Relaxed structures: MgZn7Te8

In MgZn7Te8, every Te atom was replaced by S or Se. Each began in the structure of MgZn7Te8, and the atoms and the lattice relaxed within its symmetry.

MgZn7S8 (I-42m), relaxed in PBEsol (VASP):
{"group": "I-42m", "cell": {"a": 5.393, "c": 21.588}, "sites": [["Mg", "2b", 0, 0, 0.5], ["S", "8i", 0.2422, 0.2422, 0.9347], ["S", "8i", 0.2481, 0.2481, 0.6885], ["Zn", "2a", 0, 0, 0], ["Zn", "4e", 0, 0, 0.2491], ["Zn", "8h", 0, 0.5, 0.1268]]}

MgZn7Se8 (I-42m), relaxed in PBEsol (VASP):
{"group": "I-42m", "cell": {"a": 5.676, "c": 22.705}, "sites": [["Mg", "2b", 0, 0, 0.5], ["Se", "8i", 0.2422, 0.2422, 0.9348], ["Se", "8i", 0.2477, 0.2477, 0.6884], ["Zn", "2a", 0, 0, 0], ["Zn", "4e", 0, 0, 0.2488], ["Zn", "8h", 0, 0.5, 0.1268]]}
